Ru2CO (R3m)

Ru2CO was derived from Ti2CO (R3m) by replacing Ti by Ru.

Method
Our DFT code relaxed the cell in r2SCAN, with our DFT code's soft PAW datasets, plane waves to 500 eV, Gaussian smearing of 0.1 eV. That geometry also served for the hybrid HSE06 (VASP). A copy was also relaxed with PBEsol (our DFT code) and the machine-learned potential PET-OMAD-S.

Computing times, on virtual CPUs of a shared AMD EPYC server
Method | k-points | One run
r2SCAN (our DFT code) | 13×13×13 | 42 s on 1 CPU
PBEsol (our DFT code) | 13×13×13 | 33 s on 1 CPU
OFR2 (VASP) | 13×13×13 | not given
revTPSS (VASP) | 13×13×13 | not given
HSEsol (our DFT code) | 7×7×7 | 49 s on 1 CPU
HSE06 (VASP) | 12×12×12 | not given
PET-OMAD-S | n/a | under 1 s on 1 CPU
PBEsol+DMFT (w2dynamics) | 18×18×18 | not given
One run is the wall time to compute the 4-atom cell from scratch, at fixed geometry with those k-points, plus any analysis of its bands, orbitals and charges, which differs between methods. HSE06 (VASP) takes its exact exchange from every second k-point along each axis. DMFT's k-points and times are for primitive cells, which can have fewer atoms, and one run covers its bands and all the iterations of its loop.

A machine-learned potential finds that this structure, once disturbed, distorts and gains at least 93 meV per atom. The formation energy's elemental references include diamond-cubic C.

Structure
The crystal is trigonal, R3m (No. 160, hexagonal axes), with a = 3.136 Å, c = 14.951 Å. Its sites are C 3a (0, 0, 0.5853); O 3a (0, 0, 0.7514); Ru 3a (0, 0, 0.9974), 3a (0, 0, 0.2006). Ru has 3 C at 1.97 to 2.16 and 3 O at 2.23 to 2.51 Å.

Stability
At 0 K, PBEsol finds it unstable against strain, though PBEsol in the program GPAW finds no imaginary vibration at the zone centre. In r2SCAN it is unstable against its elements.

Properties
Band gap (eV): r2SCAN gives 0.29, HSE06 gives 1.13, PBEsol gives 0.00
Formation energy (eV/atom): r2SCAN gives 0.096, PBEsol gives 0.175
Volume per atom (Å³): r2SCAN gives 10.61, PBEsol gives 10.47, PET-OMAD-S gives 10.36
Highest TO phonon at Γ (cm⁻¹): PBEsol gives 567, PET-OMAD-S gives 549

Dynamical mean-field theory (PBEsol+DMFT in w2dynamics; U = 4.8 eV and J = 0.62 eV on Ru d; a static U of 8 eV on O p) describes the paramagnet at 600 K. Such results depend on U and J, and a gap is typically 0.6 eV off. The paramagnet is an insulator, whose states are 93% Ru d just below the gap and 88% just above. It has a gap of about 0.3 eV and no large unscreened d moment.